Relaxed structures: MnNi2Ge

Films of MnNi2Ge with (110) faces were cut to different thicknesses. Each has the bulk's composition, and bare surfaces. Indices refer to the conventional cell of the ordered crystal (Fm-3m). The in-plane lattice was held at the bulk's, and all atoms relaxed.

The (110) surface of MnNi2Ge (Fm-3m), 4.1 Å film, spin-polarized, relaxed in PBE (Quantum ESPRESSO):
8
Lattice="4.1057 0 0 0 5.8064 0 0 0 15.0531" pbc="T T F"
Mn 2.053 0 6.27
Ge 2.053 2.903 6.461
Ni 0 1.578 6.678
Ni 0 4.228 6.678
Ni 2.053 1.325 8.376
Ni 2.053 4.482 8.376
Ge 0 0 8.592
Mn 0 2.903 8.783

The (110) surface of MnNi2Ge (Fm-3m), 6.2 Å film, spin-polarized, relaxed in PBE (Quantum ESPRESSO):
12
Lattice="4.1057 0 0 0 5.8064 0 0 0 17.1063" pbc="T T F"
Mn 2.053 0 6.374
Ge 2.053 2.903 6.484
Ni 0 1.496 6.608
Ni 0 4.311 6.608
Ge 0 0 8.553
Ni 2.053 1.411 8.553
Mn 0 2.903 8.553
Ni 2.053 4.396 8.553
Ni 0 1.496 10.498
Ni 0 4.311 10.498
Ge 2.053 2.903 10.622
Mn 2.053 0 10.732

The (110) surface of MnNi2Ge (Fm-3m), 8.2 Å film, spin-polarized, relaxed in PBE (Quantum ESPRESSO):
16
Lattice="4.1057 0 0 0 5.8064 0 0 0 19.1594" pbc="T T F"
Mn 2.053 0 6.359
Ge 2.053 2.903 6.4
Ni 0 1.54 6.642
Ni 0 4.266 6.642
Ge 0 0 8.542
Ni 2.053 1.462 8.493
Ni 2.053 4.345 8.493
Mn 0 2.903 8.652
Mn 2.053 0 10.507
Ge 2.053 2.903 10.618
Ni 0 1.442 10.666
Ni 0 4.365 10.666
Ni 2.053 1.363 12.518
Ni 2.053 4.444 12.518
Ge 0 0 12.76
Mn 0 2.903 12.801
